Relaxed structures: Ge8SSe4Te3

A uniaxial stress strained Ge8SSe4Te3 along [010]. Positive strain is tensile. Indices refer to the conventional cell of the ordered crystal (Pm). The atoms and the rest of the lattice relaxed, so that the only stress is the imposed one.

Ge8SSe4Te3 (Pm), +1.5% uniaxial strain along [010], relaxed in rev-vdW-DF2 (VASP):
{"group": "Pm", "cell": {"a": 8.523, "b": 4.089, "c": 11.534, "beta": 90.19}, "sites": [["Ge", "1a", 0.2891, 0, 0.3689], ["Ge", "1a", 0.4371, 0, 0.8657], ["Ge", "1a", 0.8239, 0, 0.3566], ["Ge", "1a", 0.9577, 0, 0.8705], ["Ge", "1b", 0.0569, 0.5, 0.1352], ["Ge", "1b", 0.2087, 0.5, 0.6317], ["Ge", "1b", 0.5638, 0.5, 0.1322], ["Ge", "1b", 0.6821, 0.5, 0.6358], ["S", "1b", 0.0064, 0.5, 0.3413], ["Se", "1a", 0.2594, 0, 0.1473], ["Se", "1a", 0.4835, 0, 0.6465], ["Se", "1a", 0.7637, 0, 0.1387], ["Se", "1b", 0.237, 0.5, 0.8538], ["Te", "1a", 0.9812, 0, 0.6298], ["Te", "1b", 0.5167, 0.5, 0.3722], ["Te", "1b", 0.7328, 0.5, 0.8738]]}

Ge8SSe4Te3 (Pm), +3% uniaxial strain along [010], relaxed in rev-vdW-DF2 (VASP):
{"group": "Pm", "cell": {"a": 8.405, "b": 4.149, "c": 11.568, "beta": 90.14}, "sites": [["Ge", "1a", 0.2895, 0, 0.3665], ["Ge", "1a", 0.4367, 0, 0.8638], ["Ge", "1a", 0.8246, 0, 0.3548], ["Ge", "1a", 0.9569, 0, 0.8684], ["Ge", "1b", 0.0578, 0.5, 0.1366], ["Ge", "1b", 0.2083, 0.5, 0.6342], ["Ge", "1b", 0.5637, 0.5, 0.1346], ["Ge", "1b", 0.6818, 0.5, 0.6377], ["S", "1b", 0.009, 0.5, 0.3417], ["Se", "1a", 0.2628, 0, 0.1458], ["Se", "1a", 0.4813, 0, 0.6454], ["Se", "1a", 0.7655, 0, 0.1376], ["Se", "1b", 0.2343, 0.5, 0.855], ["Te", "1a", 0.9783, 0, 0.6286], ["Te", "1b", 0.5195, 0.5, 0.374], ["Te", "1b", 0.7299, 0.5, 0.8753]]}

Ge8SSe4Te3 (Pm), +4.5% uniaxial strain along [010], relaxed in rev-vdW-DF2 (VASP):
{"group": "Pm", "cell": {"a": 8.305, "b": 4.209, "c": 11.598, "beta": 90.1}, "sites": [["Ge", "1a", 0.2896, 0, 0.3647], ["Ge", "1a", 0.4363, 0, 0.8625], ["Ge", "1a", 0.8249, 0, 0.3535], ["Ge", "1a", 0.9567, 0, 0.8663], ["Ge", "1b", 0.0582, 0.5, 0.1379], ["Ge", "1b", 0.2083, 0.5, 0.636], ["Ge", "1b", 0.5635, 0.5, 0.1362], ["Ge", "1b", 0.6818, 0.5, 0.6392], ["S", "1b", 0.0109, 0.5, 0.3422], ["Se", "1a", 0.2653, 0, 0.1448], ["Se", "1a", 0.4798, 0, 0.6448], ["Se", "1a", 0.7666, 0, 0.1371], ["Se", "1b", 0.2321, 0.5, 0.8559], ["Te", "1a", 0.9761, 0, 0.6274], ["Te", "1b", 0.5216, 0.5, 0.3752], ["Te", "1b", 0.7281, 0.5, 0.8764]]}

Ge8SSe4Te3 (Pm), +4.5% uniaxial strain along [010], other dimensions held, relaxed in rev-vdW-DF2 (VASP):
{"group": "Pm", "cell": {"a": 8.656, "b": 4.209, "c": 11.491, "beta": 90.16}, "sites": [["Ge", "1a", 0.2863, 0, 0.3679], ["Ge", "1a", 0.4415, 0, 0.8653], ["Ge", "1a", 0.8196, 0, 0.3564], ["Ge", "1a", 0.9605, 0, 0.872], ["Ge", "1b", 0.0529, 0.5, 0.1365], ["Ge", "1b", 0.2124, 0.5, 0.6329], ["Ge", "1b", 0.5613, 0.5, 0.1312], ["Ge", "1b", 0.6854, 0.5, 0.6348], ["S", "1b", 0.9962, 0.5, 0.3413], ["Se", "1a", 0.2491, 0, 0.1474], ["Se", "1a", 0.4929, 0, 0.6464], ["Se", "1a", 0.7546, 0, 0.1392], ["Se", "1b", 0.2472, 0.5, 0.8542], ["Te", "1a", 0.9914, 0, 0.632], ["Te", "1b", 0.507, 0.5, 0.3701], ["Te", "1b", 0.742, 0.5, 0.8724]]}
